Relaxed structures: AgCu7

In AgCu7, one Cu atom in 28 (site 5 of 5) was replaced by Li, Cd or Au. All runs used one cell of 32 atoms, in which the atoms and the lattice relaxed.

Li substituting for Cu (site 5 of 5) in AgCu7 (P2/m), 1 in 28, relaxed in r2SCAN:
32
Lattice="4.4761 5.216 0.0083 4.4761 -5.216 0.0083 -2.8998 0 -8.4108" pbc="T T T"
Cu -0.663 -1.286 -8.402
Cu 3.813 -1.322 -8.394
Cu 3.836 1.304 -8.391
Li 2.302 -3.912 -6.37
Cu 0.081 -2.601 -6.354
Cu 2.293 -1.297 -6.407
Cu 0.127 -0.008 -6.357
Cu 2.3 1.304 -6.406
Cu 0.127 2.617 -6.357
Cu 2.293 3.905 -6.407
Cu 4.557 -0.007 -6.346
Ag 3.02 -2.608 -4.208
Cu 0.781 -1.318 -4.209
Cu 5.257 -1.29 -4.2
Ag 3.009 0 -4.197
Ag 7.496 0 -4.199
Cu 0.772 1.304 -4.211
Cu 5.244 1.304 -4.157
Ag 3.009 2.608 -4.197
Cu 3.761 -3.912 -1.999
Cu 5.948 -2.609 -2.038
Cu 3.761 -1.293 -1.996
Cu 1.472 0.001 -2.046
Cu 5.964 -0.002 -2.034
Cu 3.763 1.304 -1.995
Cu 5.964 2.61 -2.034
Cu 3.761 3.901 -1.996
Cu 4.471 -2.602 0.004
Cu 4.486 0.004 0.003
Cu 2.247 1.304 0
Cu 4.486 2.604 0.003
Cu 4.471 5.21 0.004

Li substituting for Cu (site 5 of 5) in AgCu7 (P2/m), 1 in 28, relaxed in PBEsol:
32
Lattice="4.4557 5.1882 0.0133 4.4557 -5.1882 0.0133 -2.8962 0 -8.3733" pbc="T T T"
Cu -0.67 -1.28 -8.362
Cu 3.786 -1.314 -8.349
Cu 3.808 1.297 -8.346
Cu 2.276 -1.291 -6.367
Cu 2.281 1.297 -6.366
Cu 2.276 3.885 -6.367
Li 2.283 -3.891 -6.331
Cu 0.072 -2.588 -6.321
Cu 0.114 -0.008 -6.323
Cu 4.528 -0.007 -6.307
Cu 0.114 2.602 -6.323
Ag 3.002 -2.594 -4.183
Cu 0.773 -1.31 -4.187
Cu 5.229 -1.284 -4.174
Ag 2.992 0 -4.173
Ag 7.457 0 -4.17
Cu 0.765 1.297 -4.189
Ag 2.992 2.594 -4.173
Cu 5.217 1.297 -4.134
Cu 3.742 -3.891 -1.991
Cu 5.923 -2.595 -2.023
Cu 3.742 -1.287 -1.988
Cu 1.467 0.001 -2.037
Cu 5.938 -0.002 -2.019
Cu 3.743 1.297 -1.987
Cu 5.938 2.596 -2.019
Cu 3.742 3.881 -1.988
Cu 4.451 -2.589 0.009
Cu 4.465 0.004 0.009
Cu 2.235 1.297 0.004
Cu 4.465 2.59 0.009
Cu 4.451 5.183 0.009

Cd substituting for Cu (site 5 of 5) in AgCu7 (P2/m), 1 in 28, relaxed in r2SCAN:
32
Lattice="4.515 5.2312 0.0352 4.515 -5.2312 0.0352 -2.9759 0 -8.4954" pbc="T T T"
Cu 3.805 1.308 -8.433
Cd 2.255 -3.923 -6.427
Cu -0.018 -2.57 -6.425
Cu 2.259 -1.256 -6.437
Cu 0.099 -0.017 -6.404
Cu 4.497 -0.046 -6.39
Cu 2.269 1.308 -6.439
Cu 0.099 2.632 -6.404
Cu 2.259 3.871 -6.437
Cu 0.786 -1.335 -4.235
Cu 5.301 -1.28 -4.2
Ag -1.45 -0.015 -4.176
Ag 3.024 0.005 -4.216
Cu 0.78 1.308 -4.246
Ag 3.024 2.611 -4.216
Ag 3.065 -2.601 -4.14
Cu 5.28 1.308 -4.098
Cu 1.469 -0.003 -2.077
Cu 3.797 -3.923 -1.967
Cu 5.984 -2.613 -2.041
Cu 3.787 -1.261 -1.99
Cu 6.015 -0.005 -1.988
Cu 3.802 1.308 -2.002
Cu 6.015 2.621 -1.988
Cu 3.787 3.877 -1.99
Cu 2.295 1.308 -0.059
Cu 4.475 -2.55 -0.02
Cu 2.241 -1.277 0.009
Cu 6.756 -1.339 0.044
Cu 4.524 0.019 0.031
Cu 4.524 2.597 0.031
Cu 4.475 5.166 -0.02

Cd substituting for Cu (site 5 of 5) in AgCu7 (P2/m), 1 in 28, relaxed in PBEsol:
32
Lattice="4.4918 5.2053 0.0351 4.4918 -5.2053 0.0351 -2.9608 0 -8.4489" pbc="T T T"
Cu 3.785 1.301 -8.388
Cd 2.245 -3.904 -6.39
Cu -0.016 -2.56 -6.385
Cu 2.249 -1.252 -6.395
Cu 0.094 -0.016 -6.366
Cu 2.258 1.301 -6.397
Cu 0.094 2.619 -6.366
Cu 2.249 3.854 -6.395
Cu 4.476 -0.042 -6.35
Cu 0.78 -1.326 -4.21
Cu 5.272 -1.277 -4.175
Ag 3.008 0.005 -4.191
Cu 0.775 1.301 -4.22
Ag 3.008 2.598 -4.191
Ag 3.046 -2.588 -4.123
Cu 5.251 1.301 -4.084
Ag 3.046 5.191 -4.123
Cu 1.465 -0.003 -2.066
Cu 3.775 -3.904 -1.964
Cu 5.957 -2.6 -2.031
Cu 3.767 -1.258 -1.985
Cu 5.985 -0.005 -1.982
Cu 3.781 1.301 -1.997
Cu 5.985 2.607 -1.982
Cu 3.767 3.861 -1.985
Cu 2.283 1.301 -0.055
Cu 4.455 -2.541 -0.018
Cu 2.231 -1.273 0.01
Cu 6.723 -1.33 0.045
Cu 4.501 0.017 0.031
Cu 4.501 2.585 0.031
Cu 4.455 5.144 -0.018

Au substituting for Cu (site 5 of 5) in AgCu7 (P2/m), 1 in 28, relaxed in r2SCAN:
32
Lattice="4.4909 5.2326 0.0265 4.4909 -5.2326 0.0265 -2.9438 0 -8.4963" pbc="T T T"
Cu 3.787 1.308 -8.455
Au 2.256 -3.924 -6.452
Cu 0.008 -2.578 -6.43
Cu 2.262 -1.267 -6.443
Cu 0.094 -0.015 -6.406
Cu 4.499 -0.038 -6.403
Cu 2.266 1.308 -6.447
Cu 0.094 2.631 -6.406
Cu 2.262 3.883 -6.443
Ag 3.054 -2.604 -4.151
Cu 0.791 -1.323 -4.233
Cu 5.281 -1.294 -4.207
Ag -1.437 -0.013 -4.177
Ag 3.025 0.004 -4.225
Cu 0.79 1.308 -4.241
Ag 3.025 2.613 -4.225
Cu 5.27 1.308 -4.146
Cu 5.962 -2.613 -2.051
Cu 1.471 -0.003 -2.077
Cu 3.777 -3.924 -1.975
Cu 3.768 -1.275 -1.997
Cu 5.976 -0.003 -2.009
Cu 3.781 1.308 -2.01
Cu 5.976 2.619 -2.009
Cu 3.768 3.892 -1.997
Cu 2.277 1.308 -0.053
Cu 4.46 -2.562 -0.023
Cu 2.233 -1.293 0.002
Cu 6.724 -1.323 0.029
Cu 4.493 0.012 0.026
Cu 4.493 2.604 0.026
Cu 4.46 5.179 -0.023

Au substituting for Cu (site 5 of 5) in AgCu7 (P2/m), 1 in 28, relaxed in PBEsol:
32
Lattice="4.4713 5.2034 0.0312 4.4713 -5.2034 0.0312 -2.9401 0 -8.4545" pbc="T T T"
Cu 3.763 1.301 -8.405
Au 2.24 -3.903 -6.411
Cu 0.002 -2.567 -6.392
Cu 2.245 -1.262 -6.399
Cu 0.082 -0.014 -6.37
Cu 4.473 -0.035 -6.36
Cu 2.249 1.301 -6.404
Cu 0.082 2.616 -6.37
Cu 2.245 3.863 -6.399
Cu 0.782 -1.316 -4.21
Cu 5.253 -1.286 -4.179
Ag -1.437 -0.012 -4.162
Ag 3.006 0.004 -4.198
Cu 0.78 1.301 -4.217
Ag 3.006 2.598 -4.198
Ag 3.034 -2.589 -4.13
Cu 5.242 1.301 -4.124
Cu 1.466 -0.003 -2.066
Cu 3.758 -3.903 -1.969
Cu 5.937 -2.598 -2.035
Cu 3.75 -1.27 -1.988
Cu 5.952 -0.003 -1.995
Cu 3.763 1.301 -2.001
Cu 5.952 2.604 -1.995
Cu 3.75 3.872 -1.988
Cu 4.442 -2.551 -0.016
Cu 2.223 -1.285 0.006
Cu 6.695 -1.316 0.037
Cu 4.474 0.011 0.03
Cu 2.266 1.301 -0.048
Cu 4.474 2.59 0.03
Cu 4.442 5.153 -0.016
